Crystal record: CuNiRh2F12 (P-1)

CuNiRh2F12 was derived from CuFePt2F12 (P-1; itself made from PdPtF6 by substitution) by replacing Pt by Rh, then replacing Fe by Ni.

Method
The geometry is from PBE (420 eV cutoff) under symmetry constraints. Single-point runs followed with the hybrid HSEsol. Values from the machine-learned potential PET-OMat-S follow a separate relaxation.

Computing times, on virtual CPUs of a shared Intel Xeon (Granite Rapids) server
Method | k-points | One run
PBE | 7×7×4 | 2.2 min on 8 CPUs
r2SCAN | 7×7×4 | 4.5 min on 4 CPUs
HSEsol | 4×4×2 | 10 min on 8 CPUs
PET-OMat-S | n/a | under 1 s on 1 CPU
One run is the wall time to compute the 16-atom cell from scratch, at fixed geometry with those k-points, plus any analysis of its bands, orbitals and charges, which differs between methods.

Bulk CuNiRh2F12 was computed with parallel spins. At its relaxed geometry under PBE, the lower of two antiparallel starts ends about 35 meV per magnetic atom higher, and no other order was tried.

Structure
The crystal is triclinic (P-1). Its primitive cell in extended XYZ format, in Å:
16
Lattice="5.062 -0.0012 -0.0014 -2.532 4.77 -0.067 -0.0017 -2.5683 8.3794" pbc="T T T"
F -0.915 1.171 7.828
F 1.578 1.501 6.72
F 0.663 -1.049 7.297
F 3.47 -0.582 5.817
F 0.887 -0.219 4.665
F -0.703 1.946 5.212
F 1.641 2.419 3.646
F -0.942 2.783 2.494
F 3.231 0.254 3.099
F 0.95 0.7 1.591
F 3.444 1.03 0.483
F 1.866 3.249 1.014
Ni 0 0 0
Cu 2.53 -1.285 4.189
Rh -0.006 0.459 6.25
Rh 2.535 1.742 2.061

Stability
At 0 K, PET-OMat-S finds no imaginary vibration in a supercell of 64 atoms.

Properties
Band gap (eV): PBE gives 0.00, HSEsol gives 1.63
Formation energy (eV/atom): PBE gives −1.564
Spin moment per atom (μB): PBE gives 0.31, HSEsol gives 0.31
Volume per atom (Å³): PBE gives 12.59, PET-OMat-S gives 12.47

It has no band gap in PBE.